Relaxed structures: In5As2Sb3

In In5As2Sb3, one Sb atom in 9 (site 3 of 3) was replaced by Se or Sn. All runs used one cell of 30 atoms, in which the atoms and the lattice relaxed.

In5As2Sb3 (Cm), relaxed in PBE (VASP):
{"group": "Cm", "cell": {"a": 7.913, "b": 4.572, "c": 18.841, "beta": 98.07}, "sites": [["As", "2a", 0.0528, 0, 0.1577], ["As", "2a", 0.448, 0, 0.344], ["In", "2a", 0.0045, 0, 0.0146], ["In", "2a", 0.1018, 0.5, 0.8053], ["In", "2a", 0.199, 0, 0.5957], ["In", "2a", 0.2952, 0.5, 0.3855], ["In", "2a", 0.4002, 0, 0.1997], ["Sb", "2a", 0.1522, 0.5, 0.9582], ["Sb", "2a", 0.2495, 0, 0.7491], ["Sb", "2a", 0.347, 0.5, 0.5402]]}

Se substituting for Sb (site 3 of 3) in In5As2Sb3 (Cm), 1 in 9, relaxed in PBE (VASP):
30
Lattice="-6.8751 -3.9693 0.0053 -0.0092 -7.9227 0.0026 2.2809 1.3169 18.5386" pbc="T T T"
Se -0.009 -5.284 0.745
Sb -4.585 -5.284 0.794
Sb -2.288 -1.324 0.792
In -4.588 -5.286 3.642
In -0.01 -5.284 3.58
In -2.292 -1.325 3.64
Sb -4.596 -10.563 4.63
Sb -2.292 -6.602 4.625
Sb 0 -2.646 4.625
In -4.611 -10.562 7.506
In -2.295 -6.603 7.504
In -0.006 -2.661 7.501
Sb -4.587 -7.926 8.526
Sb -2.305 -3.961 8.508
Sb -0.002 -0.011 8.505
In -4.597 -7.932 11.418
In -2.308 -3.969 11.394
In -0.011 -0.009 11.391
As -0.022 -5.291 12.15
As -4.592 -5.284 12.163
As -2.292 -1.33 12.16
In -0.027 -5.294 14.84
In -2.29 -1.334 14.85
In -4.595 -5.28 14.852
As -4.599 -10.548 15.633
As -2.326 -6.621 15.63
As 0.012 -2.657 15.627
In -4.606 -10.546 18.292
In -2.341 -6.63 18.291
In 0.01 -2.664 18.286

Sn substituting for Sb (site 3 of 3) in In5As2Sb3 (Cm), 1 in 9, relaxed in PBE (VASP):
30
Lattice="-6.8431 -3.9508 -0.0267 0.0105 -7.9199 -0.0134 2.336 1.3487 18.6618" pbc="T T T"
Sb -2.277 -9.238 0.748
Sb -4.563 -5.279 0.748
Sn -0.001 -5.285 0.805
In -4.54 -5.263 3.612
In 0.039 -5.261 3.619
In -2.262 -1.306 3.625
Sb -2.256 -6.587 4.654
Sb -4.552 -2.628 4.666
Sb 0.014 -2.635 4.68
In -2.24 -6.577 7.513
In -4.519 -2.619 7.522
In 0.038 -2.61 7.536
Sb -4.53 -7.899 8.53
Sb 0.037 -7.897 8.552
Sb -2.244 -3.945 8.552
In -4.522 -7.895 11.411
In 0.043 -7.899 11.432
In -2.244 -3.939 11.432
As -2.244 -9.219 12.211
As -4.53 -5.26 12.211
As 0.037 -5.263 12.232
In -2.248 -9.215 14.905
In -4.528 -5.265 14.905
In 0.053 -5.253 14.928
As -2.238 -6.576 15.7
As -4.532 -2.632 15.704
As 0.02 -2.615 15.717
In -4.482 -10.469 18.372
In -2.239 -6.577 18.382
In 0.112 -2.622 18.399
